Relaxed structures: Ga4Al4P5As3

Hydrostatic pressure was applied to Ga4Al4P5As3. The atoms and the lattice relaxed at each pressure.

Ga4Al4P5As3 (Pmm2), relaxed in PBEsol (VASP):
{"group": "Pmm2", "cell": {"a": 3.917, "b": 7.836, "c": 11.048}, "sites": [["Al", "2h", 0.5, 0.2507, 0.7489], ["Al", "2h", 0.5, 0.2565, 0.2535], ["As", "1c", 0.5, 0, 0.379], ["As", "2g", 0, 0.2519, 0.1225], ["Ga", "1a", 0, 0, 0.509], ["Ga", "1a", 0, 0, 0.9928], ["Ga", "1b", 0, 0.5, 0.503], ["Ga", "1b", 0, 0.5, 0.9907], ["P", "1c", 0.5, 0, 0.8706], ["P", "1d", 0.5, 0.5, 0.3804], ["P", "1d", 0.5, 0.5, 0.8701], ["P", "2g", 0, 0.2519, 0.6274]]}

Ga4Al4P5As3 (Pmm2), relaxed in PBEsol+D3(BJ) (GPAW):
{"group": "Pmm2", "cell": {"a": 3.902, "b": 7.803, "c": 10.99}, "sites": [["Al", "2h", 0.5, 0.2505, 0.7489], ["Al", "2h", 0.5, 0.2565, 0.2533], ["As", "1c", 0.5, 0, 0.3779], ["As", "2g", 0, 0.2518, 0.1233], ["Ga", "1a", 0, 0, 0.5085], ["Ga", "1a", 0, 0, 0.9932], ["Ga", "1b", 0, 0.5, 0.5031], ["Ga", "1b", 0, 0.5, 0.991], ["P", "1c", 0.5, 0, 0.8697], ["P", "1d", 0.5, 0.5, 0.3794], ["P", "1d", 0.5, 0.5, 0.8691], ["P", "2g", 0, 0.2518, 0.6284]]}

Ga4Al4P5As3 (Pmm2), at 2 GPa, relaxed in r2SCAN (VASP):
{"group": "Pmm2", "cell": {"a": 3.891, "b": 7.783, "c": 10.972}, "sites": [["Al", "2h", 0.5, 0.2504, 0.7489], ["Al", "2h", 0.5, 0.2562, 0.2533], ["As", "1c", 0.5, 0, 0.3784], ["As", "2g", 0, 0.252, 0.1229], ["Ga", "1a", 0, 0, 0.5087], ["Ga", "1a", 0, 0, 0.9934], ["Ga", "1b", 0, 0.5, 0.5029], ["Ga", "1b", 0, 0.5, 0.9907], ["P", "1c", 0.5, 0, 0.8706], ["P", "1d", 0.5, 0.5, 0.3798], ["P", "1d", 0.5, 0.5, 0.8698], ["P", "2g", 0, 0.2517, 0.6277]]}

Ga4Al4P5As3 (Pmm2), at 2 GPa, relaxed in PBEsol (VASP):
{"group": "Pmm2", "cell": {"a": 3.887, "b": 7.776, "c": 10.959}, "sites": [["Al", "2h", 0.5, 0.2506, 0.7489], ["Al", "2h", 0.5, 0.2566, 0.2535], ["As", "1c", 0.5, 0, 0.3789], ["As", "2g", 0, 0.2519, 0.1224], ["Ga", "1a", 0, 0, 0.5091], ["Ga", "1a", 0, 0, 0.9928], ["Ga", "1b", 0, 0.5, 0.5031], ["Ga", "1b", 0, 0.5, 0.9906], ["P", "1c", 0.5, 0, 0.8707], ["P", "1d", 0.5, 0.5, 0.3806], ["P", "1d", 0.5, 0.5, 0.8701], ["P", "2g", 0, 0.2519, 0.6273]]}

Ga4Al4P5As3 (Pmm2), at 2 GPa, relaxed in PBEsol+D3(BJ) (GPAW):
{"group": "Pmm2", "cell": {"a": 3.874, "b": 7.747, "c": 10.906}, "sites": [["Al", "2h", 0.5, 0.2504, 0.7489], ["Al", "2h", 0.5, 0.2565, 0.2534], ["As", "1c", 0.5, 0, 0.3778], ["As", "2g", 0, 0.2519, 0.1233], ["Ga", "1a", 0, 0, 0.5085], ["Ga", "1a", 0, 0, 0.9932], ["Ga", "1b", 0, 0.5, 0.5031], ["Ga", "1b", 0, 0.5, 0.9909], ["P", "1c", 0.5, 0, 0.8698], ["P", "1d", 0.5, 0.5, 0.3795], ["P", "1d", 0.5, 0.5, 0.869], ["P", "2g", 0, 0.2519, 0.6285]]}

Ga4Al4P5As3 (Pmm2), at 4 GPa, relaxed in r2SCAN (VASP):
{"group": "Pmm2", "cell": {"a": 3.865, "b": 7.731, "c": 10.896}, "sites": [["Al", "2h", 0.5, 0.2506, 0.7489], ["Al", "2h", 0.5, 0.2562, 0.2533], ["As", "1c", 0.5, 0, 0.3784], ["As", "2g", 0, 0.2518, 0.1229], ["Ga", "1a", 0, 0, 0.5087], ["Ga", "1a", 0, 0, 0.9931], ["Ga", "1b", 0, 0.5, 0.5029], ["Ga", "1b", 0, 0.5, 0.9909], ["P", "1c", 0.5, 0, 0.8705], ["P", "1d", 0.5, 0.5, 0.3799], ["P", "1d", 0.5, 0.5, 0.87], ["P", "2g", 0, 0.2518, 0.6276]]}

Ga4Al4P5As3 (Pmm2), at 4 GPa, relaxed in PBEsol (VASP):
{"group": "Pmm2", "cell": {"a": 3.859, "b": 7.72, "c": 10.879}, "sites": [["Al", "2h", 0.5, 0.2505, 0.7489], ["Al", "2h", 0.5, 0.2567, 0.2535], ["As", "1c", 0.5, 0, 0.3788], ["As", "2g", 0, 0.252, 0.1224], ["Ga", "1a", 0, 0, 0.5091], ["Ga", "1a", 0, 0, 0.9928], ["Ga", "1b", 0, 0.5, 0.5031], ["Ga", "1b", 0, 0.5, 0.9904], ["P", "1c", 0.5, 0, 0.8708], ["P", "1d", 0.5, 0.5, 0.3808], ["P", "1d", 0.5, 0.5, 0.8701], ["P", "2g", 0, 0.2519, 0.6273]]}

Ga4Al4P5As3 (Pmm2), at 4 GPa, relaxed in PBEsol+D3(BJ) (GPAW):
{"group": "Pmm2", "cell": {"a": 3.848, "b": 7.696, "c": 10.83}, "sites": [["Al", "2h", 0.5, 0.2503, 0.7489], ["Al", "2h", 0.5, 0.2566, 0.2534], ["As", "1c", 0.5, 0, 0.3776], ["As", "2g", 0, 0.2519, 0.1233], ["Ga", "1a", 0, 0, 0.5085], ["Ga", "1a", 0, 0, 0.9933], ["Ga", "1b", 0, 0.5, 0.5032], ["Ga", "1b", 0, 0.5, 0.9908], ["P", "1c", 0.5, 0, 0.8698], ["P", "1d", 0.5, 0.5, 0.3796], ["P", "1d", 0.5, 0.5, 0.8689], ["P", "2g", 0, 0.2519, 0.6285]]}

Ga4Al4P5As3 (Pmm2), at 8 GPa, relaxed in r2SCAN (VASP):
{"group": "Pmm2", "cell": {"a": 3.818, "b": 7.637, "c": 10.76}, "sites": [["Al", "2h", 0.5, 0.2503, 0.7489], ["Al", "2h", 0.5, 0.2565, 0.2534], ["As", "1c", 0.5, 0, 0.3781], ["As", "2g", 0, 0.252, 0.1229], ["Ga", "1a", 0, 0, 0.5087], ["Ga", "1a", 0, 0, 0.9932], ["Ga", "1b", 0, 0.5, 0.5031], ["Ga", "1b", 0, 0.5, 0.9906], ["P", "1c", 0.5, 0, 0.8707], ["P", "1d", 0.5, 0.5, 0.3803], ["P", "1d", 0.5, 0.5, 0.8698], ["P", "2g", 0, 0.2518, 0.6276]]}

Ga4Al4P5As3 (Pmm2), at 8 GPa, relaxed in PBEsol (VASP):
{"group": "Pmm2", "cell": {"a": 3.811, "b": 7.624, "c": 10.738}, "sites": [["Al", "2h", 0.5, 0.2502, 0.7489], ["Al", "2h", 0.5, 0.257, 0.2535], ["As", "1c", 0.5, 0, 0.3785], ["As", "2g", 0, 0.2521, 0.1224], ["Ga", "1a", 0, 0, 0.5091], ["Ga", "1a", 0, 0, 0.9929], ["Ga", "1b", 0, 0.5, 0.5033], ["Ga", "1b", 0, 0.5, 0.99], ["P", "1c", 0.5, 0, 0.871], ["P", "1d", 0.5, 0.5, 0.3812], ["P", "1d", 0.5, 0.5, 0.8699], ["P", "2g", 0, 0.2519, 0.6273]]}

Ga4Al4P5As3 (Pmm2), at 8 GPa, relaxed in PBEsol+D3(BJ) (GPAW):
{"group": "Pmm2", "cell": {"a": 3.803, "b": 7.606, "c": 10.693}, "sites": [["Al", "2h", 0.5, 0.2501, 0.7489], ["Al", "2h", 0.5, 0.2569, 0.2534], ["As", "1c", 0.5, 0, 0.3772], ["As", "2g", 0, 0.252, 0.1234], ["Ga", "1a", 0, 0, 0.5084], ["Ga", "1a", 0, 0, 0.9934], ["Ga", "1b", 0, 0.5, 0.5034], ["Ga", "1b", 0, 0.5, 0.9905], ["P", "1c", 0.5, 0, 0.8699], ["P", "1d", 0.5, 0.5, 0.3799], ["P", "1d", 0.5, 0.5, 0.8686], ["P", "2g", 0, 0.2518, 0.6286]]}
